GaLuO3 (R3)

This crystal was modelled from GaAlO3 (R3; itself made from Al2O3 by substitution) by replacing Al by Lu.

We optimised the atoms and lattice with plane-wave PBEsol in our DFT code, keeping the symmetry. We then ran the hybrid HSE06@PBE (GPAW) on the result. For comparison we relaxed it with the machine-learned potential MACE-MPA-0 and r2SCAN (our DFT code).

Computing times, on virtual CPUs of a shared Intel Xeon (Granite Rapids) server
Method | k-points | One run
PBEsol (our DFT code) | 7×7×7 | 2.8 min on 1 CPU
r2SCAN (our DFT code) | 7×7×7 | 1.9 min on 1 CPU
HSE06@PBE (GPAW) | 4×4×4 | not given
MACE-MPA-0 | n/a | under 1 s on 1 CPU
One run is the wall time to compute the 10-atom cell from scratch, at fixed geometry with those k-points, plus any analysis of its bands, orbitals and charges, which differs between methods.

{"space_group": "R3 (No. 146, hexagonal axes)", "abc_angstrom": [5.419, 5.419, 14.01], "angles": [90, 90, 120], "sites": [["O", "9b", 0.0365, 0.6346, 0.2574], ["O", "9b", 0.0301, 0.3796, 0.0782], ["Lu", "3a", 0, 0, 0.0073], ["Lu", "3a", 0, 0, 0.2872], ["Ga", "3a", 0, 0, 0.5], ["Ga", "3a", 0, 0, 0.6988]]}

Lu has 6 O at 2.13 to 2.37 Å; Ga has 6 O at 1.97 to 2.15 Å.

Property | Method and value
Band gap (eV) | PBEsol gives 3.08, HSE06@PBE gives 5.09, r2SCAN gives 3.74
Formation energy (eV/atom) | PBEsol gives −2.616, MACE-MPA-0 gives −2.781, r2SCAN gives −2.803
Volume per atom (Å³) | PBEsol gives 11.88, MACE-MPA-0 gives 12.15, r2SCAN gives 11.88
Bulk modulus (GPa) | MACE-MPA-0 gives 135
Harmonic-mean electron mass (m_e) | PBEsol gives 0.330, r2SCAN gives 0.355

In PBEsol the gap is indirect; the valence edge is mainly O p; the conduction edge is mainly Lu s, O s and Ga s.

At 0 K, MACE-MPA-0 finds no imaginary vibration in a supercell of 80 atoms.